Relaxed structures: IrGa3

In IrGa3, a fraction x of the Ir atoms was replaced by Co. Every composition used one cell of 16 atoms with 4 of these sites, and the atoms and the lattice relaxed.

IrGa3 (P42/mnm), relaxed in revPBE (SIESTA):
{"group": "P4_2/mnm", "cell": {"a": 6.639, "c": 6.785}, "sites": [["Ga", "4c", 0, 0.5, 0], ["Ga", "8j", 0.1421, 0.1421, 0.2474], ["Ir", "4f", 0.1604, 0.8396, 0.5]]}

CoIr3Ga12 (Amm2), relaxed in revPBE (SIESTA):
{"group": "Amm2", "cell": {"a": 6.77, "b": 9.236, "c": 9.316}, "sites": [["Co", "2b", 0.5, 0, 0.159], ["Ga", "4c", 0.2518, 0, 0.6426], ["Ga", "4c", 0.2572, 0, 0.3482], ["Ga", "4d", 0, 0.2424, 0.2467], ["Ga", "4e", 0.5, 0.243, 0.2484], ["Ga", "8f", 0.2664, 0.1496, 0.0077], ["Ir", "2b", 0.5, 0, 0.8408], ["Ir", "4d", 0, 0.1606, 0.4989]]}

CoIrGa6 (Pmn21), relaxed in SCAN (VASP):
{"group": "Pmn2_1", "cell": {"a": 6.539, "b": 6.286, "c": 6.278}, "sites": [["Co", "2a", 0, 0.4098, 0.6573], ["Ga", "2a", 0, 0.2716, 0.9969], ["Ga", "2a", 0, 0.742, 0.5055], ["Ga", "4b", 0.2406, 0.4136, 0.3468], ["Ga", "4b", 0.2423, 0.1156, 0.6534], ["Ir", "2a", 0, 0.0917, 0.34]]}

CoIrGa6 (Pmn21), relaxed in revPBE (SIESTA):
{"group": "Pmn2_1", "cell": {"a": 6.72, "b": 6.473, "c": 6.464}, "sites": [["Co", "2a", 0, 0.4095, 0.6555], ["Ga", "2a", 0, 0.2657, 0.9936], ["Ga", "2a", 0, 0.7484, 0.5192], ["Ga", "4b", 0.2374, 0.4189, 0.3455], ["Ga", "4b", 0.2472, 0.1186, 0.6503], ["Ir", "2a", 0, 0.0931, 0.3402]]}

Co3IrGa12 (Amm2), relaxed in revPBE (SIESTA):
{"group": "Amm2", "cell": {"a": 6.643, "b": 9.081, "c": 9.014}, "sites": [["Co", "2b", 0.5, 0, 0.1567], ["Co", "4d", 0, 0.1557, 0.4978], ["Ga", "4c", 0.2285, 0, 0.3369], ["Ga", "4c", 0.2396, 0, 0.6408], ["Ga", "4d", 0, 0.2439, 0.7508], ["Ga", "4e", 0.5, 0.2388, 0.2576], ["Ga", "8f", 0.2488, 0.1525, 0.0082], ["Ir", "2b", 0.5, 0, 0.8427]]}

CoGa3 (P42/mnm), relaxed in SCAN (VASP):
{"group": "P4_2/mnm", "cell": {"a": 6.15, "c": 6.366}, "sites": [["Co", "4f", 0.1556, 0.8444, 0.5], ["Ga", "4c", 0, 0.5, 0], ["Ga", "8j", 0.1519, 0.1519, 0.2562]]}

CoGa3 (P42/mnm), relaxed in revPBE (SIESTA):
{"group": "P4_2/mnm", "cell": {"a": 6.327, "c": 6.563}, "sites": [["Co", "4f", 0.1546, 0.8454, 0.5], ["Ga", "4c", 0, 0.5, 0], ["Ga", "8j", 0.153, 0.153, 0.2566]]}
